Relaxed structures: BaCaGa4O8

Hydrostatic pressure was applied to BaCaGa4O8. The atoms and the lattice relaxed at each pressure.

BaCaGa4O8 (Imm2), relaxed in r2SCAN:
{"group": "Imm2", "cell": {"a": 8.235, "b": 9.186, "c": 5.159}, "sites": [["Ba", "2a", 0, 0, 0.9895], ["Ca", "2b", 0, 0.5, 0.5685], ["Ga", "8e", 0.2084, 0.3326, 0.0397], ["O", "4c", 0.1925, 0, 0.426], ["O", "4d", 0, 0.3262, 0.9107], ["O", "8e", 0.2047, 0.3345, 0.3975]]}

BaCaGa4O8 (Imm2), at 5 GPa, relaxed in r2SCAN:
{"group": "Imm2", "cell": {"a": 8.079, "b": 9.067, "c": 5.076}, "sites": [["Ba", "2a", 0, 0, 0.9812], ["Ca", "2b", 0, 0.5, 0.568], ["Ga", "8e", 0.2102, 0.3327, 0.0403], ["O", "4c", 0.1864, 0, 0.4262], ["O", "4d", 0, 0.3244, 0.9066], ["O", "8e", 0.2027, 0.3367, 0.4012]]}

BaCaGa4O8 (Imm2), at 5 GPa, relaxed in PBEsol:
{"group": "Imm2", "cell": {"a": 8.031, "b": 9.031, "c": 5.072}, "sites": [["Ba", "2a", 0, 0, 0.981], ["Ca", "2b", 0, 0.5, 0.5702], ["Ga", "8e", 0.2111, 0.3327, 0.041], ["O", "4c", 0.1836, 0, 0.4237], ["O", "4d", 0, 0.3227, 0.903], ["O", "8e", 0.2028, 0.339, 0.4029]]}

BaCaGa4O8 (Imm2), at 10 GPa, relaxed in r2SCAN:
{"group": "Imm2", "cell": {"a": 7.956, "b": 8.971, "c": 5.008}, "sites": [["Ba", "2a", 0, 0, 0.9757], ["Ca", "2b", 0, 0.5, 0.5693], ["Ga", "8e", 0.2115, 0.3328, 0.0407], ["O", "4c", 0.1824, 0, 0.4251], ["O", "4d", 0, 0.3223, 0.9034], ["O", "8e", 0.2012, 0.3384, 0.4039]]}

BaCaGa4O8 (Imm2), at 10 GPa, relaxed in PBEsol:
{"group": "Imm2", "cell": {"a": 7.905, "b": 8.934, "c": 5.002}, "sites": [["Ba", "2a", 0, 0, 0.9749], ["Ca", "2b", 0, 0.5, 0.5721], ["Ga", "8e", 0.2125, 0.3327, 0.0415], ["O", "4c", 0.1796, 0, 0.4225], ["O", "4d", 0, 0.3201, 0.8998], ["O", "8e", 0.2012, 0.3407, 0.4057]]}

BaCaGa4O8 (Imm2), at 15 GPa, relaxed in r2SCAN:
{"group": "Imm2", "cell": {"a": 7.852, "b": 8.89, "c": 4.951}, "sites": [["Ba", "2a", 0, 0, 0.9715], ["Ca", "2b", 0, 0.5, 0.5717], ["Ga", "8e", 0.2127, 0.3327, 0.0411], ["O", "4c", 0.1795, 0, 0.4235], ["O", "4d", 0, 0.32, 0.9008], ["O", "8e", 0.1999, 0.3398, 0.4061]]}

BaCaGa4O8 (Imm2), at 15 GPa, relaxed in PBEsol:
{"group": "Imm2", "cell": {"a": 7.795, "b": 8.854, "c": 4.944}, "sites": [["Ba", "2a", 0, 0, 0.9705], ["Ca", "2b", 0, 0.5, 0.5755], ["Ga", "8e", 0.2136, 0.3326, 0.042], ["O", "4c", 0.1771, 0, 0.4206], ["O", "4d", 0, 0.3171, 0.897], ["O", "8e", 0.1996, 0.342, 0.4078]]}

BaCaGa4O8 (Imm2), at 20 GPa, relaxed in r2SCAN:
{"group": "Imm2", "cell": {"a": 7.756, "b": 8.821, "c": 4.903}, "sites": [["Ba", "2a", 0, 0, 0.9682], ["Ca", "2b", 0, 0.5, 0.5751], ["Ga", "8e", 0.2137, 0.3326, 0.0415], ["O", "4c", 0.1776, 0, 0.4214], ["O", "4d", 0, 0.3174, 0.8985], ["O", "8e", 0.1985, 0.3409, 0.4078]]}

BaCaGa4O8 (Imm2), at 20 GPa, relaxed in PBEsol:
{"group": "Imm2", "cell": {"a": 7.689, "b": 8.789, "c": 4.898}, "sites": [["Ba", "2a", 0, 0, 0.9671], ["Ca", "2b", 0, 0.5, 0.5804], ["Ga", "8e", 0.2148, 0.3323, 0.0427], ["O", "4c", 0.1757, 0, 0.4181], ["O", "4d", 0, 0.3136, 0.8944], ["O", "8e", 0.1979, 0.3431, 0.4093]]}
